Relaxed structures: HfTiVN3

Biaxial strain was applied to HfTiVN3 in the (11-20) plane. Positive strain is tensile. The atoms and the rest of the lattice relaxed, so that the only stress is the imposed one.

HfTiVN3 (P3m1), -0.8% biaxial strain in the (11-20) plane, relaxed in PBE (doubtful):
{"group": "Cm", "cell": {"a": 5.284, "b": 3.093, "c": 7.316, "beta": 90.0}, "sites": [["Hf", "2a", 0.1669, 0.5, 0.3284], ["N", "2a", 0.0006, 0, 0.5107], ["N", "2a", 0.1667, 0.5, 0.8371], ["N", "2a", 0.3328, 0, 0.1509], ["Ti", "2a", 0.333, 0, 0.6825], ["V", "2a", 0, 0, 0.9904]]}

HfTiVN3 (P3m1), +0.8% biaxial strain in the (11-20) plane, relaxed in PBE (doubtful):
{"group": "Cm", "cell": {"a": 5.369, "b": 3.058, "c": 7.434, "beta": 90.0}, "sites": [["Hf", "2a", 0.3335, 0, 0.6714], ["N", "2a", 0.0006, 0, 0.4897], ["N", "2a", 0.1661, 0.5, 0.8485], ["N", "2a", 0.3334, 0, 0.1629], ["Ti", "2a", 0.1663, 0.5, 0.318], ["V", "2a", 0.0001, 0, 0.0095]]}

HfTiVN3 (P3m1), +1.6% biaxial strain in the (11-20) plane, relaxed in PBE (doubtful):
{"group": "Cm", "cell": {"a": 5.412, "b": 3.042, "c": 7.493, "beta": 90.0}, "sites": [["Hf", "2a", 0.3338, 0, 0.6713], ["N", "2a", 0.0012, 0, 0.49], ["N", "2a", 0.1656, 0.5, 0.8482], ["N", "2a", 0.3334, 0, 0.163], ["Ti", "2a", 0.1658, 0.5, 0.3181], ["V", "2a", 0.0002, 0, 0.0095]]}

HfTiVN3 (P3m1), +1.6% biaxial strain in the (11-20) plane, other dimensions held, relaxed in PBE (doubtful):
{"group": "Cm", "cell": {"a": 5.412, "b": 3.075, "c": 7.493, "beta": 90.0}, "sites": [["Hf", "2a", 0.3336, 0, 0.6715], ["N", "2a", 0.0007, 0, 0.4906], ["N", "2a", 0.166, 0.5, 0.8474], ["N", "2a", 0.3334, 0, 0.1631], ["Ti", "2a", 0.166, 0.5, 0.3175], ["V", "2a", 0.0002, 0, 0.0099]]}
